GdPtSi2 (Immm)

The starting structure is that of ErPtGe2 (Immm), with Er replaced by Gd, and Ge replaced by Si.

VASP relaxed the atoms and the lattice in PBE+U, with PBE PAW potentials (Si, Gd, Pt), a 520 eV cutoff, Gaussian smearing of 0.1 eV, U = 6 eV on Gd f and 6×6×6 k-points along the computed cell's own vectors. The spins are collinear and spin–orbit coupling is left out, so no moment has an orbital part. An atom's moment is the part within a sphere round it, so the atoms' moments needn't add up to the cell's. In a test, a search of spin orders like the one below ended with antiparallel spins for three in four known antiferromagnets, and with parallel ones for seven in eight ferromagnets.

Computing times, on virtual CPUs of a shared Intel Xeon server
Method | k-points | Work | Runs | Total CPU time
PBE+U (VASP) | 6×6×6 | 1 cell of 16 atoms, relaxed | 7 | 45 h
A total includes any relaxation, mostly from another method's geometry, and further runs for band edges, spin states, other properties or references, whose cells and meshes can differ.

The PBE+U formation energy is against the pure elements, each relaxed by the same method, and has no fitted corrections. In a test on known compounds, such values lay typically 0.05 eV per atom from measured enthalpies, and over 0.18 in one case of ten. It doesn't show whether the crystal is stable against other compounds.

The crystal is orthorhombic, Immm (No. 71), with a = 4.305 Å, b = 8.535 Å, c = 16.069 Å. These and the sites are of the conventional cell, and the computed one has 16 atoms.

Element | Site | Position | Spin moment in PBE+U (μB)
Si | 8l | 0, 0.1481, 0.1987 | 0.00
Si | 4i | 0, 0, 0.4273 | −0.01
Si | 4j | 1/2, 0, 0.0729 | −0.01
Gd | 4j | 0, 1/2, 0.2016 | −6.90
Gd | 4g | 0, 0.2574, 0 | 6.91
Pt | 8l | 0, 0.2535, 0.3508 | 0.01

Net spin moment of the 16-atom cell: PBE+U gives 0.06 μB
Formation energy: PBE+U gives −0.957 eV/atom
Volume: PBE+U gives 18.45 Å³ per atom

In PBE+U the state given has antiparallel spins that cancel, and no gap or one of under 0.1 eV. Its spins started with sizes of 7 μB on Gd. The crystal was first relaxed from a start with parallel spins, and two other patterns of signs were then tried at that geometry. The lower lay 3 meV per atom of Gd below the first state, so it was relaxed in its turn and is the one given. The first had parallel spins, with a net moment of 28.33 μB for this cell. So small a difference leaves the true order open. The relaxation kept the symmetry of the atoms and their starting spins. Any distortions of under 0.02 Å were then averaged out.